Relaxed structures: Hg5SeTe4

Films of Hg5SeTe4 with (010) faces were cut to different thicknesses. Each has the bulk's composition, and bare surfaces. Indices refer to the conventional cell of the ordered crystal (Cm). On the cubic axes of the simpler crystal in which Se and Te aren't told apart, (010) is of the type {110}. The in-plane lattice was held at the bulk's, and all atoms relaxed.

The (010) surface of Hg5SeTe4 (Cm), 4.6 Å film, relaxed in r2SCAN:
20
Lattice="18.9278 -0.0027 0 -1.1231 7.8803 0 0 0 15.2758" pbc="T T F"
Te 10.037 2.965 6.2
Te 2.175 4.425 6.219
Te 13.389 6.18 6.179
Te 5.554 7.637 6.198
Se 17.774 1.404 6.466
Hg 10.91 5.418 7.245
Hg 3.067 6.878 7.24
Hg 15.383 0.685 7.33
Hg 7.552 2.204 7.253
Hg -0.316 3.778 7.292
Hg 14.821 4.625 7.946
Hg 11.471 1.477 8.031
Hg 3.628 2.938 8.036
Hg 6.991 6.144 8.023
Hg -0.878 7.718 7.983
Se 17.213 5.344 8.81
Te 2.737 0.485 9.057
Te 13.95 2.24 9.097
Te 6.116 3.697 9.078
Te 9.476 6.905 9.076

The (010) surface of Hg5SeTe4 (Cm), 4.6 Å film, relaxed in PBEsol:
20
Lattice="18.7441 -0.0034 0 -1.1124 7.8084 0 0 0 15.2758" pbc="T T F"
Te 9.94 2.938 6.207
Te 2.153 4.389 6.227
Te 13.261 6.117 6.19
Te 5.501 7.566 6.207
Se 17.608 1.386 6.458
Hg 7.477 2.184 7.248
Hg 10.802 5.369 7.243
Hg 3.033 6.821 7.237
Hg 15.238 0.681 7.32
Hg -0.319 3.74 7.288
Hg 11.358 1.465 8.032
Hg 3.59 2.917 8.038
Hg 14.682 4.585 7.956
Hg 6.921 6.089 8.027
Hg -0.876 7.644 7.988
Se 17.052 5.29 8.818
Te 2.709 0.485 9.048
Te 13.817 2.213 9.086
Te 6.057 3.661 9.069
Te 9.384 6.842 9.068

The (010) surface of Hg5SeTe4 (Cm), 6.8 Å film, relaxed in r2SCAN:
30
Lattice="18.9278 -0.0027 0 -1.1231 7.8803 0 0 0 17.5517" pbc="T T F"
Te 10.191 2.783 6.251
Te 2.245 4.306 6.265
Te 13.62 5.938 6.25
Te 5.707 7.481 6.251
Se 17.93 1.279 6.476
Hg 15.452 0.62 7.008
Hg 7.573 2.189 6.973
Hg 10.998 5.355 6.971
Hg 3.093 6.861 6.955
Hg -0.356 3.753 7.094
Hg 18.821 0.229 8.776
Te 2.75 0.521 8.776
Hg 11.068 1.866 8.776
Te 13.964 2.184 8.776
Hg 3.173 3.397 8.776
Te 6.073 3.706 8.776
Hg 14.519 5.028 8.776
Se 17.261 5.332 8.776
Hg 6.592 6.566 8.776
Te 9.495 6.876 8.776
Hg 15.452 0.62 10.544
Hg -0.356 3.753 10.457
Hg 7.573 2.189 10.579
Hg 10.998 5.355 10.581
Hg 3.093 6.861 10.596
Se 17.93 1.279 11.075
Te 10.191 2.783 11.301
Te 2.245 4.306 11.287
Te 13.62 5.938 11.301
Te 5.707 7.481 11.3

The (010) surface of Hg5SeTe4 (Cm), 6.8 Å film, relaxed in PBEsol:
30
Lattice="18.7441 -0.0034 0 -1.1124 7.8084 0 0 0 17.5517" pbc="T T F"
Te 10.092 2.756 6.273
Te 2.23 4.262 6.29
Te 13.483 5.885 6.273
Te 5.653 7.407 6.274
Se 17.76 1.268 6.49
Hg 15.302 0.619 7.025
Hg 7.495 2.165 6.99
Hg 10.882 5.306 6.988
Hg 3.06 6.797 6.976
Hg -0.351 3.723 7.116
Hg 18.631 0.221 8.776
Te 2.715 0.52 8.776
Hg 10.972 1.844 8.776
Te 13.822 2.172 8.776
Hg 3.164 3.348 8.776
Te 6.014 3.681 8.776
Hg 14.38 4.977 8.776
Se 17.086 5.294 8.776
Hg 6.543 6.499 8.776
Te 9.398 6.824 8.776
Hg -0.351 3.723 10.436
Hg 15.302 0.619 10.527
Hg 7.495 2.165 10.562
Hg 10.882 5.306 10.564
Hg 3.06 6.797 10.576
Se 17.76 1.268 11.061
Te 10.092 2.756 11.278
Te 2.23 4.262 11.262
Te 13.483 5.885 11.278
Te 5.653 7.407 11.278

The (010) surface of Hg5SeTe4 (Cm), 9.1 Å film, relaxed in r2SCAN (doubtful: the cells may differ in a second way, such as a distortion that only some of them made, so their differences needn't come from the stated change):
40
Lattice="18.9278 -0.0027 0 -1.1231 7.8803 0 0 0 19.8275" pbc="T T F"
Te 10.093 2.912 6.119
Te 13.488 6.109 6.123
Te 5.571 7.599 6.116
Te 2.148 4.401 6.176
Se 17.847 1.375 6.498
Hg 7.582 2.181 7.127
Hg 10.971 5.382 7.129
Hg 3.068 6.865 7.139
Hg 15.426 0.641 7.252
Hg -0.31 3.773 7.345
Hg 11.364 1.589 8.19
Hg 3.499 3.083 8.201
Hg 14.763 4.745 8.157
Hg 6.87 6.26 8.158
Hg -1.01 7.776 8.265
Te 2.776 0.47 8.999
Te 13.992 2.185 9.029
Te 6.15 3.658 8.979
Se 17.25 5.289 8.964
Te 9.512 6.853 8.967
Te 2.214 4.41 10.828
Te 13.431 6.125 10.798
Te 5.588 7.598 10.849
Se 17.811 1.349 10.864
Te 10.074 2.913 10.861
Hg -0.448 3.836 11.562
Hg 10.802 5.529 11.638
Hg 2.938 7.024 11.626
Hg 15.325 0.805 11.67
Hg 7.432 2.32 11.67
Hg -0.871 7.713 12.483
Hg 14.864 4.581 12.576
Hg 11.533 1.441 12.699
Hg 3.63 2.925 12.688
Hg 7.021 6.121 12.7
Se 17.286 5.315 13.329
Te 2.71 0.461 13.652
Te 14.049 2.169 13.705
Te 6.132 3.658 13.712
Te 9.531 6.852 13.708

The (010) surface of Hg5SeTe4 (Cm), 9.1 Å film, relaxed in PBEsol (doubtful: the cells may differ in a second way, such as a distortion that only some of them made, so their differences needn't come from the stated change):
40
Lattice="18.7441 -0.0034 0 -1.1124 7.8084 0 0 0 19.8275" pbc="T T F"
Te 10.039 2.84 6.18
Te 2.147 4.33 6.227
Te 13.398 6.007 6.175
Te 5.556 7.486 6.177
Se 17.71 1.338 6.539
Hg 7.526 2.145 7.118
Hg 10.882 5.315 7.12
Hg 3.049 6.79 7.129
Hg 15.294 0.621 7.234
Hg -0.313 3.735 7.353
Hg 14.561 4.769 8.347
Hg 11.179 1.65 8.398
Hg 3.398 3.124 8.373
Hg 6.725 6.278 8.369
Hg -1.055 7.765 8.445
Te 2.767 0.453 8.993
Te 13.879 2.137 9.026
Te 6.103 3.601 8.97
Se 17.103 5.224 9.005
Te 9.437 6.771 8.958
Se 17.66 1.32 10.822
Te 2.21 4.357 10.835
Te 13.323 6.041 10.801
Te 9.993 2.867 10.869
Te 5.547 7.506 10.857
Hg -0.499 3.86 11.382
Hg 10.623 5.554 11.43
Hg 15.117 0.865 11.48
Hg 7.282 2.374 11.458
Hg 2.841 7.028 11.454
Hg -0.869 7.639 12.474
Hg 14.738 4.525 12.593
Hg 11.438 1.411 12.708
Hg 3.605 2.886 12.699
Hg 6.97 6.05 12.71
Se 17.154 5.242 13.288
Te 2.703 0.426 13.601
Te 9.483 6.744 13.647
Te 13.954 2.103 13.653
Te 6.113 3.581 13.651
